Relaxed structures: SnHgSe2

Sheets with different numbers of (001) layers were taken from layered SnHgSe2, stacked as in the bulk. Indices refer to the conventional cell of the ordered crystal (Cm). Each sheet stands free in vacuum, and its atoms and in-plane lattice relaxed.

A sheet of SnHgSe2 (Cm), 1 layer, relaxed in PBE+D3(BJ) (VASP):
4
Lattice="5.9202 -0.0275 0 -1.3138 3.7464 0 0 0 16.1916" pbc="T T F"
Se 2.844 0.997 6.381
Hg 3.531 3.342 7.54
Sn 1.331 0.467 8.434
Se 1.506 2.632 9.902

A sheet of SnHgSe2 (Cm), 2 layers, relaxed in PBE+D3(BJ) (VASP):
8
Lattice="6.0541 -0.0036 0 -1.3283 3.7876 0 0 0 20.5432" pbc="T T F"
Se 2.889 1.013 6.237
Hg 3.548 3.371 7.427
Sn 1.283 0.45 8.207
Se 1.562 2.674 9.614
Se 4.494 1.576 10.971
Hg 0.372 0.13 12.201
Sn 2.84 0.996 12.909
Se 3.042 3.193 14.355

A sheet of SnHgSe2 (Cm), 3 layers, relaxed in PBE+D3(BJ) (VASP):
12
Lattice="6.1033 -0.0003 0 -1.337 3.8124 0 0 0 24.8948" pbc="T T F"
Se 2.909 1.02 6.189
Hg 3.561 3.389 7.369
Sn 1.271 0.446 8.132
Se 1.544 2.682 9.531
Se 4.498 1.577 10.805
Hg 0.303 0.106 12.063
Sn 2.791 0.979 12.691
Se 3.064 3.215 14.098
Se -0.052 2.122 15.405
Hg 1.863 0.653 16.652
Sn 4.356 1.528 17.307
Se 4.558 3.739 18.747

A sheet of SnHgSe2 (Cm), 4 layers, relaxed in PBE+D3(BJ) (VASP):
16
Lattice="6.1282 0.0012 0 -1.3415 3.8254 0 0 0 29.2464" pbc="T T F"
Se 2.914 1.022 6.153
Hg 3.561 3.397 7.328
Sn 1.258 0.441 8.082
Se 1.526 2.683 9.478
Se 4.495 1.576 10.722
Hg 0.265 0.093 11.99
Sn 2.764 0.969 12.587
Se 3.033 3.212 13.995
Se -0.086 2.118 15.255
Hg 1.816 0.637 16.517
Sn 4.315 1.513 17.123
Se 4.583 3.755 18.529
Se 1.464 2.661 19.811
Hg 3.37 1.182 21.069
Sn -0.252 2.059 21.695
Se 1.29 0.452 23.132
